Relaxed structures: Pt6Cu5Al

Films of Pt6Cu5Al with (010) faces were cut to different thicknesses. Each has the bulk's composition, and bare surfaces. Indices refer to the conventional cell of the ordered crystal (Cmmm). On the tetragonal axes of the simpler crystal in which Al and Cu aren't told apart, (010) is of the type {110}. The in-plane lattice was held at the bulk's, and all atoms relaxed.

Pt6Cu5Al (Cmmm), relaxed in PBEsol:
{"group": "Cmmm", "cell": {"a": 3.927, "b": 11.745, "c": 6.951}, "sites": [["Al", "2c", 0, 0.5, 0.5], ["Cu", "2b", 0, 0.5, 0], ["Cu", "4i", 0, 0.1636, 0], ["Cu", "4j", 0, 0.1716, 0.5], ["Pt", "4k", 0, 0, 0.2582], ["Pt", "8n", 0, 0.3336, 0.2486]]}

The (010) surface of Pt6Cu5Al (Cmmm), 5.9 Å film, relaxed in r2SCAN:
12
Lattice="3.9504 0.0005 0 -0.0009 6.963 0 0 0 17.0282" pbc="T T F"
Cu 1.975 3.482 6.415
Cu 1.975 0 6.632
Pt 0 1.81 6.637
Pt -0.001 5.153 6.637
Cu 0 0 8.514
Pt 1.975 1.815 8.514
Al 0 3.481 8.514
Pt 1.975 5.148 8.514
Cu 1.975 0 10.396
Pt 0 1.81 10.392
Pt -0.001 5.153 10.392
Cu 1.975 3.482 10.613

The (010) surface of Pt6Cu5Al (Cmmm), 5.9 Å film, relaxed in PBEsol:
12
Lattice="3.927 0.0005 0 -0.0009 6.9509 0 0 0 17.0282" pbc="T T F"
Cu 1.963 3.476 6.446
Cu 1.964 0 6.624
Pt 0 1.794 6.646
Pt -0.001 5.157 6.646
Cu 0 0 8.514
Pt 1.963 1.793 8.514
Al 0 3.475 8.514
Pt 1.963 5.158 8.514
Cu 1.964 0 10.404
Pt 0 1.794 10.383
Pt -0.001 5.157 10.383
Cu 1.963 3.476 10.582

The (010) surface of Pt6Cu5Al (Cmmm), 11.7 Å film, relaxed in r2SCAN:
24
Lattice="3.9504 0.0005 0 -0.0009 6.963 0 0 0 22.8989" pbc="T T F"
Cu 1.975 3.482 6.429
Cu 1.975 0 6.639
Pt 0 1.825 6.608
Pt -0.001 5.138 6.608
Cu 0 0 8.459
Pt 1.975 1.817 8.503
Al 0 3.481 8.541
Pt 1.975 5.146 8.503
Cu 1.975 0 10.42
Pt 0 1.721 10.465
Cu 1.975 3.482 10.536
Pt -0.001 5.242 10.465
Pt 1.975 1.721 12.434
Cu 0 3.481 12.363
Pt 1.975 5.243 12.434
Cu 0 0 12.479
Cu 1.975 0 14.44
Pt 0 1.817 14.396
Al 1.975 3.482 14.357
Pt -0.001 5.146 14.396
Cu 0 0 16.26
Pt 1.975 1.825 16.291
Pt 1.975 5.138 16.291
Cu 0 3.481 16.47

The (010) surface of Pt6Cu5Al (Cmmm), 11.7 Å film, relaxed in PBEsol:
24
Lattice="3.927 0.0005 0 -0.0009 6.9509 0 0 0 22.8989" pbc="T T F"
Cu 1.963 3.476 6.472
Pt 0 1.811 6.633
Pt -0.001 5.14 6.633
Cu 1.964 0 6.656
Cu 0 0 8.482
Pt 1.963 1.8 8.52
Pt 1.963 5.151 8.52
Al 0 3.475 8.556
Cu 1.964 0 10.431
Pt 0 1.716 10.473
Cu 1.963 3.476 10.537
Pt -0.001 5.235 10.473
Pt 1.963 1.716 12.426
Cu 0 3.475 12.362
Pt 1.963 5.235 12.426
Cu 0 0 12.468
Al 1.963 3.476 14.343
Cu 1.964 0 14.417
Pt 0 1.8 14.379
Pt -0.001 5.151 14.379
Cu 0 0 16.243
Pt 1.963 1.811 16.266
Pt 1.963 5.14 16.266
Cu 0 3.475 16.427

The (010) surface of Pt6Cu5Al (Cmmm), 17.6 Å film, relaxed in r2SCAN:
36
Lattice="3.9504 0.0005 0 -0.0009 6.963 0 0 0 28.7697" pbc="T T F"
Cu 1.975 3.482 6.408
Cu 1.975 0 6.607
Pt 0 1.825 6.591
Pt -0.001 5.138 6.591
Cu 0 0 8.44
Pt 1.975 1.811 8.482
Al 0 3.481 8.52
Pt 1.975 5.153 8.482
Cu 1.975 0 10.413
Pt 0 1.725 10.437
Pt -0.001 5.238 10.437
Cu 1.975 3.482 10.513
Pt 1.975 1.732 12.415
Cu 0 3.481 12.354
Pt 1.975 5.231 12.415
Cu 0 0 12.461
Cu 1.975 0 14.385
Pt 0 1.81 14.385
Al 1.975 3.482 14.385
Pt -0.001 5.153 14.385
Cu 0 0 16.308
Pt 1.975 1.732 16.355
Cu 0 3.481 16.416
Pt 1.975 5.231 16.355
Pt 0 1.725 18.332
Cu 1.975 3.482 18.256
Pt -0.001 5.238 18.332
Cu 1.975 0 18.357
Al 0 3.481 20.249
Cu 0 0 20.33
Pt 1.975 1.811 20.288
Pt 1.975 5.153 20.288
Cu 1.975 0 22.162
Pt 0 1.825 22.179
Pt -0.001 5.138 22.179
Cu 1.975 3.482 22.361

The (010) surface of Pt6Cu5Al (Cmmm), 17.6 Å film, relaxed in PBEsol:
36
Lattice="3.927 0.0005 0 -0.0009 6.9509 0 0 0 28.7697" pbc="T T F"
Cu 1.963 3.476 6.47
Cu 1.964 0 6.644
Pt 0 1.81 6.636
Pt -0.001 5.141 6.636
Cu 0 0 8.483
Pt 1.963 1.795 8.517
Pt 1.963 5.157 8.517
Al 0 3.475 8.554
Cu 1.964 0 10.44
Pt 0 1.72 10.465
Cu 1.963 3.476 10.532
Pt -0.001 5.231 10.465
Pt 1.963 1.726 12.425
Cu 0 3.475 12.37
Pt 1.963 5.225 12.425
Cu 0 0 12.47
Cu 1.964 0 14.385
Pt 0 1.796 14.385
Al 1.963 3.476 14.385
Pt -0.001 5.155 14.385
Cu 0 0 16.3
Pt 1.963 1.726 16.345
Pt 1.963 5.225 16.345
Cu 0 3.475 16.4
Cu 1.963 3.476 18.237
Cu 1.964 0 18.33
Pt 0 1.72 18.305
Pt -0.001 5.231 18.305
Al 0 3.475 20.216
Cu 0 0 20.287
Pt 1.963 1.795 20.252
Pt 1.963 5.157 20.252
Cu 1.964 0 22.126
Pt 0 1.81 22.134
Pt -0.001 5.141 22.134
Cu 1.963 3.476 22.3
